Crystal record: SnTl2Se2O8 (R-3m)

SnTl2Se2O8 was built from PbTl2Se2O8 (R-3m) by replacing Pb by Sn.

How was it computed?
Our DFT code relaxed the cell in r2SCAN, with our DFT code's soft PAW datasets, plane waves to 500 eV, Gaussian smearing of 0.02 eV. That geometry also served for the hybrid HSE06 (our DFT code). A copy was also relaxed with PBEsol (our DFT code).

Computing times, on virtual CPUs of a shared AMD EPYC server
Method | k-points | One run
r2SCAN (our DFT code) | 6×6×6 | 48 s on 1 CPU
PBEsol (our DFT code) | 6×6×6 | 68 s on 1 CPU
r2SCAN (our DFT code, second run) | 6×6×6 | 38 s on 1 CPU
TM (VASP) | 6×6×6 | not given
HSE06 (our DFT code) | 3×3×3 | 63 s on 1 CPU
DD-RSH-CAM+SOC (our DFT code) | 3×3×3 | 3.1 min on 4 CPUs
HSE06+BSE (VASP) | 5×5×5 | not given
One run is the wall time to compute the 13-atom cell from scratch, at fixed geometry with those k-points, plus any analysis of its bands, orbitals and charges, which differs between methods. One run of DD-RSH-CAM+SOC (our DFT code) leaves out the run for its permittivity. The time of a method with +BSE in its name includes its semilocal bands and screening, but not the run whose gap it borrows.

A machine-learned potential finds that this structure, once disturbed, distorts and gains at least 12 meV per atom. Spin-orbit coupling is left out of the properties listed below, though the crystal holds Tl.

What does the calculation predict?
Band gap (eV): r2SCAN gives 3.34, HSE06 gives 4.24, PBEsol gives 2.62
Formation energy (eV/atom): r2SCAN gives −0.912, PBEsol gives −0.874
Volume per atom (Å³): r2SCAN gives 16.33, PBEsol gives 16.06
Bulk modulus (GPa): PBEsol gives 35
Harmonic-mean electron mass (m_e): r2SCAN gives 0.633, PBEsol gives 0.592
Harmonic-mean hole mass (m_e): r2SCAN gives 2.28, PBEsol gives 2.37

In r2SCAN the gap is indirect; the valence edge is mainly O p and Sn s. The machine-learned potential SevenNet-l3i5 disagrees on the volume per atom, giving 17.82 Å³. Local-orbital WC in the program SIESTA disagrees on the harmonic-mean hole mass, giving 3.00 m_e. Excitons were added by the Bethe-Salpeter equation (HSE06+BSE, in VASP), on PBEsol bands moved rigidly to the gap of HSE06. In tests, such excitons' binding energies lay up to 35% above those of published calculations. The ions are held still. In a polar crystal their screening weakens the real binding, at times severalfold if it is well under 1 eV. The equation's k-mesh and limited bands can put its refractive index 5% off, or 10% near the absorption edge. HSE06's gap is often 1 to 3 eV too narrow in a wide-gap crystal, and about 1 eV in a thin film, which puts the excitons too low by as much, and an index up to 15% too high. In HSE06+BSE, the lowest direct exciton's binding energy is 0.65 eV, the lowest bright exciton's energy is 3.92 eV and the mean refractive index at 589 nm is 2.25. The binding energy counts from the smallest direct gap, and that exciton is bright.

What is known of its stability?
At 0 K, r2SCAN finds a vibration that is very soft or unstable.

Where are the atoms?
{"space_group": "R-3m (No. 166, hexagonal axes)", "abc_angstrom": [5.749, 5.749, 22.245], "angles": [90, 90, 120], "sites": [["O", "6c", 0, 0, 0.3199], ["O", "18h", 0.1766, 0.3532, 0.0853], ["Se", "6c", 0, 0, 0.3935], ["Tl", "6c", 0, 0, 0.2021], ["Sn", "3a", 0, 0, 0]]}